Relaxed structures: Na2Nb3S6

A uniaxial stress strained Na2Nb3S6 along [0001]. Positive strain is tensile. Indices refer to the conventional cell of the ordered crystal (R32). The atoms and the rest of the lattice relaxed, so that the only stress is the imposed one.

Na2Nb3S6 (R32), relaxed in PBEsol (VASP):
{"group": "R32", "cell": {"a": 5.788, "c": 43.174}, "sites": [["Na", "6c", 0, 0, 0.0835], ["Na", "6c", 0, 0, 0.4169], ["Nb", "3a", 0, 0, 0], ["Nb", "6c", 0, 0, 0.3333], ["Nb", "9e", 0, 0.3333, 0.5], ["S", "18f", 0.0001, 0.6682, 0.2976], ["S", "18f", 0.0002, 0.6681, 0.7976]]}

Na2Nb3S6 (R32), -1% uniaxial strain along [0001], relaxed in PBEsol (VASP):
{"group": "R32", "cell": {"a": 5.797, "c": 42.742}, "sites": [["Na", "6c", 0, 0, 0.0836], ["Na", "6c", 0, 0, 0.4169], ["Nb", "3a", 0, 0, 0], ["Nb", "6c", 0, 0, 0.3333], ["Nb", "9e", 0, 0.3331, 0.5], ["S", "18f", 0, 0.6686, 0.7027], ["S", "18f", 0.0003, 0.6685, 0.7974]]}

Na2Nb3S6 (R32), +1% uniaxial strain along [0001], relaxed in PBEsol (VASP):
{"group": "R32", "cell": {"a": 5.78, "c": 43.606}, "sites": [["Na", "6c", 0, 0, 0.0835], ["Na", "6c", 0, 0, 0.4168], ["Nb", "3a", 0, 0, 0], ["Nb", "6c", 0, 0, 0.3332], ["Nb", "9e", 0, 0.3334, 0.5], ["S", "18f", 0.0001, 0.6679, 0.2978], ["S", "18f", 0.0001, 0.6677, 0.7979]]}

Na2Nb3S6 (R32), +2% uniaxial strain along [0001], relaxed in PBEsol (VASP):
{"group": "R32", "cell": {"a": 5.772, "c": 44.037}, "sites": [["Na", "6c", 0, 0, 0.0834], ["Na", "6c", 0, 0, 0.4167], ["Nb", "3a", 0, 0, 0], ["Nb", "6c", 0, 0, 0.3332], ["Nb", "9e", 0, 0.3335, 0.5], ["S", "18f", 0.0001, 0.6674, 0.7981], ["S", "18f", 0.0002, 0.6677, 0.2981]]}

Na2Nb3S6 (R32), +2% uniaxial strain along [0001], other dimensions held, relaxed in PBEsol (VASP):
{"group": "R32", "cell": {"a": 5.788, "c": 44.037}, "sites": [["Na", "6c", 0, 0, 0.0834], ["Na", "6c", 0, 0, 0.4168], ["Nb", "3a", 0, 0, 0], ["Nb", "6c", 0, 0, 0.3332], ["Nb", "9e", 0, 0.3336, 0.5], ["S", "18f", 0, 0.6673, 0.7982], ["S", "18f", 0.0002, 0.6675, 0.2981]]}
